Relaxed structures: CrPC

Hydrostatic pressure was applied to CrPC. The atoms and the lattice relaxed at each pressure.

CrPC (R-3m), at 1 GPa, relaxed in rev-vdW-DF2 (VASP):
{"group": "R-3m", "cell": {"a": 2.629, "c": 32.323}, "sites": [["C", "6c", 0, 0, 0.3266], ["Cr", "6c", 0, 0, 0.0629], ["P", "6c", 0, 0, 0.2169]]}

CrPC (R-3m), at 2 GPa, relaxed in rev-vdW-DF2 (VASP):
{"group": "R-3m", "cell": {"a": 2.625, "c": 32.075}, "sites": [["C", "6c", 0, 0, 0.3265], ["Cr", "6c", 0, 0, 0.0633], ["P", "6c", 0, 0, 0.2162]]}

CrPC (R-3m), at 3 GPa, relaxed in rev-vdW-DF2 (VASP):
{"group": "R-3m", "cell": {"a": 2.621, "c": 31.858}, "sites": [["C", "6c", 0, 0, 0.3265], ["Cr", "6c", 0, 0, 0.0636], ["P", "6c", 0, 0, 0.2156]]}
